Relaxed structures: Y2Sc4AlN7

One point defect at a time was put into Y2Sc4AlN7: Sc vacancy (site 2 of 2); Y vacancy. The perfect cell has 42 atoms. Its lattice was held, and the atoms relaxed.

Y2Sc4AlN7 (R-3m), relaxed in r2SCAN:
{"group": "R-3m", "cell": {"a": 3.227, "c": 55.182}, "sites": [["Al", "3a", 0, 0, 0], ["N", "3b", 0, 0, 0.5], ["N", "6c", 0, 0, 0.067], ["N", "6c", 0, 0, 0.2135], ["N", "6c", 0, 0, 0.3536], ["Sc", "6c", 0, 0, 0.1433], ["Sc", "6c", 0, 0, 0.2899], ["Y", "6c", 0, 0, 0.4267]]}

Y2Sc4AlN7 (R-3m), relaxed in PBEsol:
{"group": "R-3m", "cell": {"a": 3.208, "c": 54.796}, "sites": [["Al", "3a", 0, 0, 0], ["N", "3b", 0, 0, 0.5], ["N", "6c", 0, 0, 0.067], ["N", "6c", 0, 0, 0.2134], ["N", "6c", 0, 0, 0.3537], ["Sc", "6c", 0, 0, 0.1433], ["Sc", "6c", 0, 0, 0.2898], ["Y", "6c", 0, 0, 0.4268]]}

Y2Sc4AlN7 (R-3m), relaxed in r2SCAN+D3(BJ):
{"group": "R-3m", "cell": {"a": 3.215, "c": 54.979}, "sites": [["Al", "3a", 0, 0, 0], ["N", "3b", 0, 0, 0.5], ["N", "6c", 0, 0, 0.0669], ["N", "6c", 0, 0, 0.2134], ["N", "6c", 0, 0, 0.3536], ["Sc", "6c", 0, 0, 0.1433], ["Sc", "6c", 0, 0, 0.2899], ["Y", "6c", 0, 0, 0.4267]]}

A neutral Sc vacancy (site 2 of 2) in Y2Sc4AlN7 (R-3m), 42-atom cell, relaxed in r2SCAN:
41
Lattice="0 -5.5896 0 -4.8407 2.7948 0 1.6136 -0.9316 -18.3939" pbc="T T T"
Al 0.106 -3.666 -18.276
Al -1.714 -0.873 -18.279
Al -3.227 1.741 -18.276
N -1.497 -4.593 -17.421
N -3.225 -1.996 -17.421
N -0.112 -1.798 -17.419
Sc -1.613 -2.795 -15.987
Sc 0 0 -15.987
N -0.138 -3.806 -14.667
N -3.227 -3.567 -14.667
N -1.475 -1.011 -14.667
Y 0.034 -1.883 -13.312
Y -3.228 -1.823 -13.312
Y -1.648 0.912 -13.312
N -1.614 -2.794 -11.771
N -3.228 0.001 -11.772
N -0.001 0 -11.771
Sc -3.228 -3.712 -10.512
Sc -0.013 -3.733 -10.512
Sc -1.602 -0.938 -10.512
N -3.228 -1.863 -9.191
N -0.001 -1.863 -9.19
N -1.614 0.932 -9.191
Sc -1.614 -2.794 -7.902
Sc -3.228 0 -7.908
Sc -0.001 0 -7.902
N -3.226 -3.725 -6.606
N -0.001 -3.728 -6.606
N -1.614 -0.931 -6.606
Y -3.228 -1.863 -5.126
Y 0 -1.863 -5.123
Y -1.614 0.932 -5.126
N -1.608 -2.791 -3.683
N -3.233 0.004 -3.683
N 0 -0.007 -3.683
Sc -3.218 -3.721 -2.347
Sc -0.001 -3.737 -2.347
Sc -1.623 -0.926 -2.349
N -3.227 -1.862 -1.198
N -1.615 0.93 -1.198
N 0 -1.863 -1.057

A neutral Sc vacancy (site 2 of 2) in Y2Sc4AlN7 (R-3m), 42-atom cell, relaxed in PBEsol:
41
Lattice="0 -5.5563 0 -4.8119 2.7782 0 1.604 -0.9261 -18.2654" pbc="T T T"
Al 0.098 -3.648 -18.155
Al -1.698 -0.872 -18.157
Al -3.208 1.739 -18.155
N -1.492 -4.567 -17.287
N -3.206 -1.981 -17.287
N -0.109 -1.789 -17.284
Sc -1.603 -2.778 -15.878
Sc 0 0 -15.878
N -0.135 -3.782 -14.564
N -3.207 -3.549 -14.564
N -1.469 -1.004 -14.564
Y 0.032 -1.871 -13.214
Y -3.209 -1.814 -13.215
Y -1.637 0.908 -13.215
N -1.605 -2.778 -11.687
N -3.209 0.001 -11.687
N -0.001 0 -11.687
Sc -3.209 -3.69 -10.436
Sc -0.012 -3.711 -10.436
Sc -1.593 -0.932 -10.436
N -3.209 -1.852 -9.127
N 0 -1.852 -9.127
N -1.605 0.927 -9.127
Sc -3.209 0 -7.854
Sc -1.605 -2.778 -7.848
Sc -0.001 0 -7.848
N -3.207 -3.703 -6.563
N 0 -3.706 -6.563
N -1.604 -0.926 -6.563
Y -3.208 -1.852 -5.093
Y 0 -1.852 -5.089
Y -1.604 0.926 -5.093
N -1.598 -2.775 -3.657
N -3.214 0.003 -3.657
N 0 -0.006 -3.657
Sc -3.199 -3.699 -2.333
Sc 0 -3.715 -2.333
Sc -1.613 -0.921 -2.335
N -3.207 -1.851 -1.186
N -1.605 0.925 -1.186
N 0 -1.852 -1.064

A neutral Sc vacancy (site 2 of 2) in Y2Sc4AlN7 (R-3m), 42-atom cell, relaxed in r2SCAN+D3(BJ):
41
Lattice="0 -5.5679 0 -4.8219 2.7839 0 1.6073 -0.928 -18.3265" pbc="T T T"
Al 0.104 -3.653 -18.211
Al -1.707 -0.87 -18.213
Al -3.214 1.737 -18.211
N -1.496 -4.577 -17.354
N -3.213 -1.984 -17.354
N -0.108 -1.794 -17.352
Sc -1.607 -2.784 -15.933
Sc 0 0 -15.933
N -0.134 -3.79 -14.618
N -3.214 -3.557 -14.618
N -1.473 -1.005 -14.618
Y 0.034 -1.876 -13.266
Y -3.215 -1.816 -13.266
Y -1.642 0.909 -13.266
N -1.608 -2.783 -11.729
N -3.216 0.001 -11.727
N -0.001 0 -11.729
Sc -3.215 -3.698 -10.474
Sc -0.012 -3.718 -10.474
Sc -1.596 -0.934 -10.473
N -3.215 -1.856 -9.158
N -0.001 -1.856 -9.157
N -1.608 0.929 -9.158
Sc -1.608 -2.784 -7.873
Sc -3.215 0 -7.879
Sc -0.001 0 -7.873
N -3.214 -3.711 -6.582
N 0 -3.713 -6.582
N -1.608 -0.928 -6.582
Y -3.215 -1.856 -5.107
Y 0 -1.856 -5.104
Y -1.608 0.928 -5.107
N -1.602 -2.781 -3.665
N -3.22 0.003 -3.666
N 0 -0.006 -3.665
Sc -3.206 -3.707 -2.337
Sc 0 -3.722 -2.337
Sc -1.616 -0.923 -2.338
N -3.214 -1.855 -1.183
N -1.608 0.927 -1.183
N 0 -1.856 -1.055

A neutral Y vacancy in Y2Sc4AlN7 (R-3m), 42-atom cell, spin-polarized, relaxed in r2SCAN:
41
Lattice="0 -5.5896 0 -4.8407 2.7948 0 1.6136 -0.9316 -18.3939" pbc="T T T"
N -3.23 -1.864 -17.263
N 0 -1.86 -17.263
N -1.612 0.931 -17.262
Sc -1.614 -2.795 -16.001
Sc -3.227 0 -16.001
Sc -0.001 0 -16.009
N 0 -3.725 -14.71
N -1.615 -0.932 -14.71
N -3.227 1.863 -14.71
Y -3.227 -1.864 -13.241
Y 0 -1.863 -13.241
Y -1.613 0.931 -13.235
N -1.613 -2.797 -11.799
N -3.225 0 -11.799
N -0.001 0.001 -11.799
Sc 0.012 -3.721 -10.471
Sc -1.613 -0.945 -10.471
Sc -3.237 1.869 -10.471
N -3.227 -1.864 -9.258
N 0.001 -1.863 -9.258
N -1.612 0.931 -9.211
Sc -1.613 -2.834 -7.851
Sc -3.193 0.019 -7.851
Sc -0.032 0.019 -7.853
N 0.11 -3.663 -6.706
N -1.613 -1.059 -6.706
N -3.336 1.926 -6.706
Y -3.227 -1.863 -5.163
Y 0 -1.864 -5.163
N -1.614 -2.675 -3.567
N -3.331 -0.059 -3.567
N 0.102 -0.059 -3.567
Sc -0.039 -3.748 -2.471
Sc -1.614 -0.887 -2.471
Sc -3.19 1.842 -2.47
N -1.616 0.933 -1.075
N -3.228 -1.863 -1.035
N 0 -1.863 -1.035
Al -1.615 -2.777 -0.028
Al -3.243 -0.008 -0.028
Al -4.827 2.787 -0.027

A neutral Y vacancy in Y2Sc4AlN7 (R-3m), 42-atom cell, spin-polarized, relaxed in PBEsol:
41
Lattice="0 -5.5563 0 -4.8119 2.7782 0 1.604 -0.9261 -18.2654" pbc="T T T"
N -3.212 -1.854 -17.14
N -0.001 -1.848 -17.14
N -1.602 0.925 -17.138
Sc -1.604 -2.778 -15.886
Sc -3.208 0 -15.886
Sc -0.001 0 -15.892
N 0 -3.703 -14.607
N -1.605 -0.927 -14.607
N -3.208 1.852 -14.607
Y -3.208 -1.852 -13.144
Y 0 -1.852 -13.144
Y -1.603 0.926 -13.138
N -1.603 -2.78 -11.711
N -3.206 0.001 -11.711
N -0.001 0.001 -11.712
Sc 0.012 -3.699 -10.395
Sc -1.603 -0.939 -10.395
Sc -3.217 1.857 -10.396
N -3.207 -1.853 -9.191
N 0.001 -1.852 -9.191
N -1.602 0.925 -9.144
Sc -1.603 -2.817 -7.8
Sc -3.174 0.019 -7.8
Sc -0.031 0.018 -7.801
N 0.11 -3.641 -6.66
N -1.603 -1.053 -6.66
N -3.316 1.915 -6.66
Y -3.208 -1.852 -5.131
Y 0 -1.853 -5.131
N -1.605 -2.658 -3.55
N -3.312 -0.059 -3.55
N 0.102 -0.059 -3.549
Sc -0.037 -3.725 -2.452
Sc -1.604 -0.884 -2.452
Sc -3.173 1.832 -2.451
N -1.606 0.927 -1.08
N -3.208 -1.852 -1.043
N 0 -1.852 -1.043
Al -1.605 -2.762 -0.024
Al -3.223 -0.007 -0.024
Al -4.799 2.771 -0.023

A neutral Y vacancy in Y2Sc4AlN7 (R-3m), 42-atom cell, spin-polarized, relaxed in r2SCAN+D3(BJ):
41
Lattice="0 -5.5679 0 -4.8219 2.7839 0 1.6073 -0.928 -18.3265" pbc="T T T"
N -3.218 -1.857 -17.203
N 0 -1.853 -17.203
N -1.606 0.927 -17.202
Sc -0.001 0 -15.951
Sc -1.607 -2.784 -15.944
Sc -3.214 0 -15.944
N 0 -3.711 -14.659
N -1.608 -0.929 -14.659
N -3.214 1.856 -14.659
Y -3.214 -1.856 -13.192
Y 0 -1.856 -13.192
Y -1.607 0.928 -13.186
N -1.607 -2.786 -11.754
N -3.213 0 -11.754
N -0.001 0 -11.754
Sc 0.011 -3.707 -10.432
Sc -1.606 -0.94 -10.432
Sc -3.223 1.861 -10.432
N -3.214 -1.857 -9.221
N 0.001 -1.856 -9.221
N -1.606 0.927 -9.178
Sc -1.606 -2.823 -7.822
Sc -3.18 0.019 -7.822
Sc -0.032 0.019 -7.823
N 0.106 -3.651 -6.68
N -1.607 -1.05 -6.68
N -3.319 1.916 -6.679
Y -3.214 -1.855 -5.143
Y 0 -1.856 -5.143
N -1.608 -2.668 -3.556
N -3.315 -0.057 -3.556
N 0.098 -0.057 -3.556
Sc -0.038 -3.733 -2.459
Sc -1.608 -0.884 -2.459
Sc -3.179 1.835 -2.458
N -1.609 0.929 -1.071
N -3.215 -1.856 -1.035
N -0.001 -1.855 -1.035
Al -1.608 -2.767 -0.026
Al -3.23 -0.008 -0.026
Al -4.809 2.776 -0.026
